Relaxed structures: InGaNAs

In InGaNAs, every Ga atom was replaced by B, V or Sb. Each began in the structure of InGaNAs, and the atoms and the lattice relaxed within its symmetry.

InGaNAs (P3m1), relaxed in r2SCAN (VASP):
{"group": "P3m1", "cell": {"a": 3.694, "c": 6.467}, "sites": [["As", "1a", 0, 0, 0.1554], ["Ga", "1a", 0, 0, 0.5368], ["In", "1b", "1/3", "2/3", 0.9462], ["N", "1b", "1/3", "2/3", 0.6116]]}

InVNAs (P3m1), spin-polarized, unstable to distortion according to a learned potential, relaxed in LDA (VASP) (doubtful):
{"group": "P3m1", "cell": {"a": 2.987, "c": 8.499}, "sites": [["As", "1a", 0, 0, 0.234], ["In", "1b", "1/3", "2/3", 0.8902], ["N", "1b", "1/3", "2/3", 0.6043], ["V", "1a", 0, 0, 0.5215]]}

InVNAs (P3m1), spin-polarized, unstable to distortion according to a learned potential, relaxed in r2SCAN (VASP):
{"group": "P3m1", "cell": {"a": 3.151, "c": 8.509}, "sites": [["As", "1a", 0, 0, 0.2438], ["In", "1b", "1/3", "2/3", 0.8933], ["N", "1b", "1/3", "2/3", 0.5846], ["V", "1a", 0, 0, 0.5283]]}

InSbNAs (P3m1), held on the lattice of InGaNAs, relaxed in PBE (Quantum ESPRESSO):
{"group": "P3m1", "cell": {"a": 3.712, "c": 6.619}, "sites": [["As", "1a", 0, 0, 0.1451], ["In", "1b", "1/3", "2/3", 0.9427], ["N", "1b", "1/3", "2/3", 0.612], ["Sb", "1a", 0, 0, 0.5501]]}

InSbNAs (P3m1), held on the lattice of InGaNAs, relaxed in LDA (VASP):
{"group": "P3m1", "cell": {"a": 3.536, "c": 6.643}, "sites": [["As", "1a", 0, 0, 0.1496], ["In", "1b", "1/3", "2/3", 0.9388], ["N", "1b", "1/3", "2/3", 0.6236], ["Sb", "1a", 0, 0, 0.538]]}

InSbNAs (P3m1), held on the lattice of InGaNAs, relaxed in r2SCAN (VASP):
{"group": "P3m1", "cell": {"a": 3.694, "c": 6.468}, "sites": [["As", "1a", 0, 0, 0.146], ["In", "1b", "1/3", "2/3", 0.945], ["N", "1b", "1/3", "2/3", 0.6064], ["Sb", "1a", 0, 0, 0.5527]]}
